Trigonal Li2SrCaBi2 from first principles

Li2SrCaBi2 was built from Li2SrCaSb2 (P-3m1) by replacing Sb by Bi.

VASP relaxed the cell in HSE06, with PBE PAW potentials (Li_sv, Ca_sv, Sr_sv, Bi_d), a 520 eV cutoff, Gaussian smearing of 0.02 eV, 25% exact exchange screened at 0.2 1/Å, and energies, forces and stresses corrected to twice the k-points along each axis by r2SCAN's change. That geometry also served for G0W0@PBEsol (VASP). A copy was also relaxed with r2SCAN (VASP).

Computing times, on virtual CPUs of a shared AMD EPYC server
Method | k-points | One run
HSE06 (VASP) | 5×5×3 | not given
r2SCAN (VASP) | 7×7×4 | not given
rSCAN (GPAW) | 7×7×4 | 4.5 min on 2 CPUs
TASK (VASP) | 7×7×4 | not given
PBE0 (VASP) | 4×4×2 | not given
G0W0@PBEsol (VASP) | 4×4×2 | not given
One run is the wall time to compute the 6-atom cell from scratch, at fixed geometry with those k-points, plus any analysis of its bands, orbitals and charges, which differs between methods. Semilocal runs correct the energies, forces and stresses of HSE06 (VASP) for a coarse k-mesh, and a single run's time leaves them out.

The G0W0@PBEsol gap is rough, as its basis and k-mesh aren't fully converged. Spin-orbit coupling is left out of the properties listed below, though the crystal holds Bi.

{"space_group": "P-3m1 (No. 164)", "abc_angstrom": [4.851, 4.851, 8.133], "angles": [90, 90, 120], "sites": [["Li", "2d", 0.3333, 0.6667, 0.3033], ["Ca", "1b", 0, 0, 0.5], ["Sr", "1a", 0, 0, 0], ["Bi", "2d", 0.6667, 0.3333, 0.2652]]}

Band gap (eV): HSE06 gives 0.84, G0W0@PBEsol gives 1.01, r2SCAN gives 0.69
Formation energy (eV/atom): HSE06 gives −0.940, r2SCAN gives −0.985
Volume per atom (Å³): HSE06 gives 27.62, r2SCAN gives 27.55
Harmonic-mean electron mass (m_e): r2SCAN gives 0.384

In HSE06 the gap is indirect; the valence edge is mainly Bi p. PBEsol in the program VASP disagrees on the band gap, giving 0.15 eV. TASK in the program VASP disagrees on the band gap, giving 1.52 eV.

At 0 K, PBEsol in the program VASP finds a vibration that is very soft or unstable.